V2OsP2 (Pnnm)

The starting structure is that of W2OsB2 (Pnnm), with W replaced by V, and B replaced by P.

VASP relaxed the atoms and the lattice in PBE, with PBE PAW potentials (P, V_pv, Os), a 520 eV cutoff, Gaussian smearing of 0.1 eV and 4×2×9 k-points along the computed cell's own vectors. The spins are collinear and spin–orbit coupling is left out, so no moment has an orbital part. An atom's moment is the part within a sphere round it, so the atoms' moments needn't add up to the cell's.

Computing times, on virtual CPUs of a shared Intel Xeon server
Method | k-points | Work | Runs | Total CPU time
PBE (VASP) | 4×2×9 | 1 cell of 20 atoms, relaxed | 7 | 3.4 h
A total includes any relaxation, mostly from another method's geometry, and further runs for band edges, spin states, other properties or references, whose cells and meshes can differ.

A machine-learned potential finds that the relaxed structure, once disturbed, distorts and gains about 8 meV per atom or more. The atoms moved far, or the cell changed much in shape, as it relaxed. So its bonds may not be those of the starting structure. The PBE formation energy is against the pure elements, each relaxed by the same method, and has no fitted corrections. In a test on known compounds, such values lay typically 0.05 eV per atom from measured enthalpies, and over 0.18 in one case of ten. It doesn't show whether the crystal is stable against other compounds.

Property | Method and value
Net spin moment of the 20-atom cell | PBE gives 0.00 μB
Formation energy | PBE gives −0.403 eV/atom
Volume | PBE gives 13.14 Å³ per atom

In PBE the state given has no atom with a moment of 0.1 μB or more, and no gap or one of under 0.1 eV. Its spins started with sizes of 2.5 μB on V. The crystal was first relaxed from a start with parallel spins, and two other patterns of signs were then tried at that geometry. Both ended with much the same moments as the first. An order that wasn't tried may lie lower. The relaxation kept the symmetry of the atoms and their starting spins. Any distortions of under 0.02 Å were then averaged out.

The crystal is orthorhombic, Pnnm (No. 58), with a = 7.489 Å, b = 11.907 Å, c = 2.947 Å. These and the sites are of the conventional cell, and the computed one has 20 atoms.

Element | Site | Position | Spin moment in PBE (μB)
P | 4g | 0.6406, 0.0460, 0 | 0.00
P | 4g | 0.6435, 0.2640, 0 | 0.00
V | 4g | 0.3366, 0.3528, 0 | 0.00
V | 4g | 0.0480, 0.6425, 0 | 0.00
Os | 4g | 0.1324, 0.0782, 0 | 0.00